Crystal record: MnFe4O7 (C2/c)

The starting structure is that of CdAl4O7 (C2/c), with Al replaced by Fe, and Cd replaced by Mn.

VASP relaxed the atoms and the lattice in PBE+U, with PBE PAW potentials (O, Mn_pv, Fe_pv), a 520 eV cutoff, Gaussian smearing of 0.05 eV, U = 3.9 eV on Mn d, U = 5.3 eV on Fe d and 3×3×4 k-points along the computed cell's own vectors. r2SCAN was run once at that geometry, with no U, from the same starting spins. The spins are collinear and spin–orbit coupling is left out, so no moment has an orbital part. An atom's moment is the part within a sphere round it, so the atoms' moments needn't add up to the cell's. In a test, such moments on V to Ni lay typically 0.2 to 0.4 μB from measured ordered moments. In a test, a search of spin orders like the one below ended with antiparallel spins for three in four known antiferromagnets, and with parallel ones for seven in eight ferromagnets.

Computing times, on virtual CPUs of a shared Intel Xeon server
Method | k-points | Work | Runs | Total CPU time
PBE+U (VASP) | 3×3×4 | 1 cell of 24 atoms, relaxed | 12 | 6 h
r2SCAN (VASP) | 3×3×4 | 1 cell of 24 atoms, fixed geometry | 1 | 84 min
A total includes any relaxation, mostly from another method's geometry, and further runs for band edges, spin states, other properties or references, whose cells and meshes can differ.

The PBE+U formation energy is against the pure elements, each relaxed by the same method but with no U on Mn or Fe. It includes the fitted corrections of Wang et al. (2021) that the Materials Project uses: −0.687 eV for each O, −1.668 eV for each Mn and −2.256 eV for each Fe. In a test on known compounds, such values lay typically 0.05 eV per atom from measured enthalpies, and over 0.18 in one case of ten. It doesn't show whether the crystal is stable against other compounds.

The crystal is monoclinic (C2/c). Its 24-atom cell in JSON:
{"lattice_angstrom": [[6.6901, -4.6813, -0.115], [6.6901, 4.6813, -0.115], [-1.6306, 0.0, 5.3078]], "species": ["O", "O", "O", "O", "O", "O", "O", "O", "O", "O", "O", "O", "O", "O", "Mn", "Mn", "Fe", "Fe", "Fe", "Fe", "Fe", "Fe", "Fe", "Fe"], "fractional": [[0.4564, 0.5436, 0.25], [0.5436, 0.4564, 0.75], [0.0306, 0.1826, 0.625], [0.8174, 0.9694, 0.875], [0.9694, 0.8174, 0.375], [0.1826, 0.0306, 0.125], [0.8627, 0.3461, 0.1184], [0.6539, 0.1373, 0.3816], [0.1373, 0.6539, 0.8816], [0.3461, 0.8627, 0.6184], [0.7544, 0.6409, 0.5344], [0.3591, 0.2456, 0.9656], [0.2456, 0.3591, 0.4656], [0.6409, 0.7544, 0.0344], [0.2021, 0.7979, 0.25], [0.7979, 0.2021, 0.75], [0.0675, 0.2371, 0.3356], [0.7629, 0.9325, 0.1644], [0.9325, 0.7629, 0.6644], [0.2371, 0.0675, 0.8356], [0.6771, 0.5523, 0.1745], [0.4477, 0.3229, 0.3255], [0.3229, 0.4477, 0.8255], [0.5523, 0.6771, 0.6745]]}

Spin moments in μB, in the same order of atoms:
PBE+U: 0.14 −0.14 0.01 0.01 −0.01 −0.01 0.02 0.02 −0.02 −0.02 0.08 0.08 −0.08 −0.08 4.60 −4.60 −4.17 −4.17 4.17 4.17 4.22 4.22 −4.22 −4.22
r2SCAN: 0.21 −0.21 0.00 0.00 0.00 0.00 0.01 0.01 −0.01 −0.01 0.09 0.09 −0.09 −0.09 4.47 −4.47 −3.90 −3.90 3.90 3.90 3.98 3.98 −3.98 −3.98

Net spin moment of the 24-atom cell: PBE+U gives 0.00 μB, r2SCAN gives 0.00 μB
Formation energy: PBE+U gives −1.701 eV/atom
Volume: PBE+U gives 13.78 Å³ per atom

In PBE+U the state given has antiparallel spins that cancel, and a gap at the computed k-points. Its spins started with sizes of 5 μB on Mn and 5 μB on Fe. The crystal was first relaxed from a start with parallel spins, and two other patterns of signs were then tried at that geometry. The lower lay 167 meV per atom of Fe or Mn below the first state, so it was relaxed in its turn and is the one given. The first had parallel spins, with a net moment of 50.00 μB for this cell. An order that wasn't tried may lie lower. The relaxation kept the symmetry of the atoms and their starting spins. Any distortions of under 0.02 Å were then averaged out.